Relaxed structures: Bi2S3

A uniaxial stress strained Bi2S3 along [0001]. Positive strain is tensile. The atoms and the rest of the lattice relaxed, so that the only stress is the imposed one.

Bi2S3 (R-3c), relaxed in AM05 (VASP):
{"group": "R-3c", "cell": {"a": 7.153, "c": 18.615}, "sites": [["Bi", "12c", 0, 0, 0.1509], ["S", "18e", 0, 0.2893, 0.75]]}

Bi2S3 (R-3c), relaxed in SOGGA (VASP):
{"group": "R-3c", "cell": {"a": 7.107, "c": 18.431}, "sites": [["Bi", "12c", 0, 0, 0.1494], ["S", "18e", 0, 0.2901, 0.75]]}

Bi2S3 (R-3c), relaxed in rSCAN (VASP):
{"group": "R-3c", "cell": {"a": 7.156, "c": 18.742}, "sites": [["Bi", "12c", 0, 0, 0.1505], ["S", "18e", 0, 0.2916, 0.25]]}

Bi2S3 (R-3c), relaxed in rev-vdW-DF2 (CP2K):
{"group": "R-3c", "cell": {"a": 7.266, "c": 18.708}, "sites": [["Bi", "12c", 0, 0, 0.1462], ["S", "18e", 0, 0.2895, 0.25]]}

Bi2S3 (R-3c), -0.8% uniaxial strain along [0001], relaxed in HSE06 (our DFT code):
{"group": "R-3c", "cell": {"a": 7.251, "c": 18.382}, "sites": [["Bi", "12c", 0, 0, 0.1517], ["S", "18e", 0, 0.284, 0.25]]}

Bi2S3 (R-3c), -0.8% uniaxial strain along [0001], relaxed in PBEsol (our DFT code):
{"group": "R-3c", "cell": {"a": 7.145, "c": 18.412}, "sites": [["Bi", "12c", 0, 0, 0.149], ["S", "18e", 0, 0.2896, 0.25]]}

Bi2S3 (R-3c), -0.8% uniaxial strain along [0001], relaxed in r2SCAN (our DFT code):
{"group": "R-3c", "cell": {"a": 7.197, "c": 18.581}, "sites": [["Bi", "12c", 0, 0, 0.1499], ["S", "18e", 0, 0.2899, 0.25]]}

Bi2S3 (R-3c), -0.8% uniaxial strain along [0001], relaxed in rSCAN (VASP):
{"group": "R-3c", "cell": {"a": 7.18, "c": 18.589}, "sites": [["Bi", "12c", 0, 0, 0.15], ["S", "18e", 0, 0.2903, 0.75]]}

Bi2S3 (R-3c), +0.8% uniaxial strain along [0001], relaxed in HSE06 (our DFT code):
{"group": "R-3c", "cell": {"a": 7.203, "c": 18.678}, "sites": [["Bi", "12c", 0, 0, 0.1528], ["S", "18e", 0, 0.2864, 0.25]]}

Bi2S3 (R-3c), +0.8% uniaxial strain along [0001], relaxed in PBEsol (our DFT code):
{"group": "R-3c", "cell": {"a": 7.099, "c": 18.709}, "sites": [["Bi", "12c", 0, 0, 0.15], ["S", "18e", 0, 0.2917, 0.25]]}

Bi2S3 (R-3c), +0.8% uniaxial strain along [0001], relaxed in r2SCAN (our DFT code):
{"group": "R-3c", "cell": {"a": 7.149, "c": 18.881}, "sites": [["Bi", "12c", 0, 0, 0.1509], ["S", "18e", 0, 0.2923, 0.25]]}

Bi2S3 (R-3c), +0.8% uniaxial strain along [0001], relaxed in rSCAN (VASP):
{"group": "R-3c", "cell": {"a": 7.132, "c": 18.889}, "sites": [["Bi", "12c", 0, 0, 0.1509], ["S", "18e", 0, 0.2928, 0.75]]}

Bi2S3 (R-3c), +1.6% uniaxial strain along [0001], relaxed in HSE06 (our DFT code):
{"group": "R-3c", "cell": {"a": 7.178, "c": 18.827}, "sites": [["Bi", "12c", 0, 0, 0.1533], ["S", "18e", 0, 0.2876, 0.75]]}

Bi2S3 (R-3c), +1.6% uniaxial strain along [0001], relaxed in PBEsol (our DFT code):
{"group": "R-3c", "cell": {"a": 7.077, "c": 18.858}, "sites": [["Bi", "12c", 0, 0, 0.1505], ["S", "18e", 0, 0.2928, 0.25]]}

Bi2S3 (R-3c), +1.6% uniaxial strain along [0001], relaxed in r2SCAN (our DFT code):
{"group": "R-3c", "cell": {"a": 7.125, "c": 19.03}, "sites": [["Bi", "12c", 0, 0, 0.1513], ["S", "18e", 0, 0.2935, 0.75]]}

Bi2S3 (R-3c), +1.6% uniaxial strain along [0001], relaxed in AM05 (VASP):
{"group": "R-3c", "cell": {"a": 7.107, "c": 18.914}, "sites": [["Bi", "12c", 0, 0, 0.152], ["S", "18e", 0, 0.2914, 0.25]]}

Bi2S3 (R-3c), +1.6% uniaxial strain along [0001], relaxed in SOGGA (VASP):
{"group": "R-3c", "cell": {"a": 7.062, "c": 18.725}, "sites": [["Bi", "12c", 0, 0, 0.1505], ["S", "18e", 0, 0.2922, 0.75]]}

Bi2S3 (R-3c), +1.6% uniaxial strain along [0001], relaxed in rSCAN (VASP):
{"group": "R-3c", "cell": {"a": 7.108, "c": 19.039}, "sites": [["Bi", "12c", 0, 0, 0.1513], ["S", "18e", 0, 0.294, 0.25]]}

Bi2S3 (R-3c), +1.6% uniaxial strain along [0001], relaxed in rev-vdW-DF2 (CP2K):
{"group": "R-3c", "cell": {"a": 7.222, "c": 19.007}, "sites": [["Bi", "12c", 0, 0, 0.1471], ["S", "18e", 0, 0.2915, 0.25]]}

Bi2S3 (R-3c), +1.6% uniaxial strain along [0001], other dimensions held, relaxed in HSE06 (our DFT code):
{"group": "R-3c", "cell": {"a": 7.227, "c": 18.827}, "sites": [["Bi", "12c", 0, 0, 0.1541], ["S", "18e", 0, 0.2853, 0.75]]}

Bi2S3 (R-3c), +1.6% uniaxial strain along [0001], other dimensions held, relaxed in PBEsol (our DFT code):
{"group": "R-3c", "cell": {"a": 7.122, "c": 18.858}, "sites": [["Bi", "12c", 0, 0, 0.151], ["S", "18e", 0, 0.2913, 0.75]]}

Bi2S3 (R-3c), +1.6% uniaxial strain along [0001], other dimensions held, relaxed in r2SCAN (our DFT code):
{"group": "R-3c", "cell": {"a": 7.175, "c": 19.03}, "sites": [["Bi", "12c", 0, 0, 0.152], ["S", "18e", 0, 0.2914, 0.25]]}

Bi2S3 (R-3c), +1.6% uniaxial strain along [0001], other dimensions held, relaxed in rSCAN (VASP):
{"group": "R-3c", "cell": {"a": 7.157, "c": 19.039}, "sites": [["Bi", "12c", 0, 0, 0.152], ["S", "18e", 0, 0.2919, 0.75]]}
